Relaxed structures: Mg2ZrPt3

One point defect at a time was put into Mg2ZrPt3: Mg vacancy (site 1 of 3); Pt vacancy (next to 5 Mg and 3 Zr); Zr-on-Pt antisite (next to 4 Mg and 4 Zr). The perfect cell has 36 atoms. Its lattice was held, and the atoms relaxed.

Mg2ZrPt3 (P-3m1), relaxed in r2SCAN:
{"group": "P-3m1", "cell": {"a": 4.578, "c": 11.124}, "sites": [["Mg", "1a", 0, 0, 0], ["Mg", "1b", 0, 0, 0.5], ["Mg", "2d", "1/3", "2/3", 0.1583], ["Pt", "2c", 0, 0, 0.2481], ["Pt", "2d", "1/3", "2/3", 0.4134], ["Pt", "2d", "1/3", "2/3", 0.9147], ["Zr", "2d", "1/3", "2/3", 0.67]]}

Mg2ZrPt3 (P-3m1), relaxed in PBEsol:
{"group": "P-3m1", "cell": {"a": 4.555, "c": 11.073}, "sites": [["Mg", "1a", 0, 0, 0], ["Mg", "1b", 0, 0, 0.5], ["Mg", "2d", "1/3", "2/3", 0.1591], ["Pt", "2c", 0, 0, 0.2487], ["Pt", "2d", "1/3", "2/3", 0.4137], ["Pt", "2d", "1/3", "2/3", 0.9144], ["Zr", "2d", "1/3", "2/3", 0.6698]]}

A neutral Mg vacancy (site 1 of 3) in Mg2ZrPt3 (P-3m1), 36-atom cell, relaxed in r2SCAN:
{"group": "P-31m", "cell": {"a": 7.93, "c": 11.124}, "sites": [["Mg", "1b", 0, 0, 0.5], ["Mg", "2c", "1/3", "2/3", 0], ["Mg", "2d", "1/3", "2/3", 0.5], ["Mg", "6k", 0, 0.3473, 0.8428], ["Pt", "2e", 0, 0, 0.2261], ["Pt", "4h", "1/3", "2/3", 0.2535], ["Pt", "6k", 0, 0.3153, 0.0827], ["Pt", "6k", 0, 0.3386, 0.5864], ["Zr", "6k", 0, 0.3223, 0.3271]]}

A neutral Mg vacancy (site 1 of 3) in Mg2ZrPt3 (P-3m1), 36-atom cell, relaxed in PBEsol:
{"group": "P-31m", "cell": {"a": 7.89, "c": 11.073}, "sites": [["Mg", "1b", 0, 0, 0.5], ["Mg", "2c", "1/3", "2/3", 0], ["Mg", "2d", "1/3", "2/3", 0.5], ["Mg", "6k", 0, 0.3495, 0.8418], ["Pt", "2e", 0, 0, 0.2244], ["Pt", "4h", "1/3", "2/3", 0.2547], ["Pt", "6k", 0, 0.3114, 0.082], ["Pt", "6k", 0, 0.3389, 0.5858], ["Zr", "6k", 0, 0.3211, 0.3268]]}

A neutral Pt vacancy (next to 5 Mg and 3 Zr) in Mg2ZrPt3 (P-3m1), 36-atom cell, relaxed in r2SCAN:
{"group": "P31m", "cell": {"a": 7.93, "c": 11.124}, "sites": [["Mg", "1a", 0, 0, 0.5007], ["Mg", "1a", 0, 0, 0.9934], ["Mg", "2b", "1/3", "2/3", 0.5001], ["Mg", "2b", "1/3", "2/3", 0.9997], ["Mg", "3c", 0, 0.3321, 0.8412], ["Mg", "3c", 0, 0.6666, 0.1585], ["Pt", "1a", 0, 0, 0.251], ["Pt", "2b", "1/3", "2/3", 0.2467], ["Pt", "2b", "1/3", "2/3", 0.7506], ["Pt", "3c", 0, 0.3294, 0.0853], ["Pt", "3c", 0, 0.3388, 0.5899], ["Pt", "3c", 0, 0.665, 0.913], ["Pt", "3c", 0, 0.6669, 0.4136], ["Zr", "3c", 0, 0.3349, 0.3304], ["Zr", "3c", 0, 0.6745, 0.6712]]}

A neutral Pt vacancy (next to 5 Mg and 3 Zr) in Mg2ZrPt3 (P-3m1), 36-atom cell, relaxed in PBEsol:
{"group": "P31m", "cell": {"a": 7.89, "c": 11.073}, "sites": [["Mg", "1a", 0, 0, 0.5024], ["Mg", "1a", 0, 0, 0.9927], ["Mg", "2b", "1/3", "2/3", 0.4999], ["Mg", "2b", "1/3", "2/3", 0.9997], ["Mg", "3c", 0, 0.3299, 0.8401], ["Mg", "3c", 0, 0.6668, 0.1592], ["Pt", "1a", 0, 0, 0.2513], ["Pt", "2b", "1/3", "2/3", 0.2474], ["Pt", "2b", "1/3", "2/3", 0.7501], ["Pt", "3c", 0, 0.3297, 0.0855], ["Pt", "3c", 0, 0.3403, 0.5889], ["Pt", "3c", 0, 0.6628, 0.9131], ["Pt", "3c", 0, 0.6676, 0.4141], ["Zr", "3c", 0, 0.3349, 0.3305], ["Zr", "3c", 0, 0.6745, 0.6711]]}

A neutral Zr-on-Pt antisite (next to 4 Mg and 4 Zr) in Mg2ZrPt3 (P-3m1), 36-atom cell, relaxed in r2SCAN:
{"group": "P31m", "cell": {"a": 7.93, "c": 11.124}, "sites": [["Mg", "1a", 0, 0, 0.8499], ["Mg", "2b", "1/3", "2/3", 0.8435], ["Mg", "3c", 0, 0.3324, 0.1595], ["Mg", "3c", 0, 0.6515, 0.4941], ["Mg", "3c", 0, 0.668, 0.9993], ["Pt", "1a", 0, 0, 0.0865], ["Pt", "2b", "1/3", "2/3", 0.0853], ["Pt", "2b", "1/3", "2/3", 0.5835], ["Pt", "3c", 0, 0.3189, 0.4186], ["Pt", "3c", 0, 0.3413, 0.9189], ["Pt", "3c", 0, 0.6554, 0.2451], ["Pt", "3c", 0, 0.6834, 0.7486], ["Zr", "1a", 0, 0, 0.322], ["Zr", "1a", 0, 0, 0.5808], ["Zr", "2b", "1/3", "2/3", 0.329], ["Zr", "3c", 0, 0.3488, 0.6752]]}

A neutral Zr-on-Pt antisite (next to 4 Mg and 4 Zr) in Mg2ZrPt3 (P-3m1), 36-atom cell, relaxed in PBEsol:
{"group": "P31m", "cell": {"a": 7.89, "c": 11.073}, "sites": [["Mg", "1a", 0, 0, 0.8488], ["Mg", "2b", "1/3", "2/3", 0.8419], ["Mg", "3c", 0, 0.3322, 0.1603], ["Mg", "3c", 0, 0.6524, 0.4949], ["Mg", "3c", 0, 0.668, 0.9993], ["Pt", "1a", 0, 0, 0.0874], ["Pt", "2b", "1/3", "2/3", 0.0855], ["Pt", "2b", "1/3", "2/3", 0.5841], ["Pt", "3c", 0, 0.3221, 0.4177], ["Pt", "3c", 0, 0.3403, 0.9183], ["Pt", "3c", 0, 0.657, 0.2457], ["Pt", "3c", 0, 0.6794, 0.7486], ["Zr", "1a", 0, 0, 0.3246], ["Zr", "1a", 0, 0, 0.5807], ["Zr", "2b", "1/3", "2/3", 0.3292], ["Zr", "3c", 0, 0.3452, 0.6741]]}
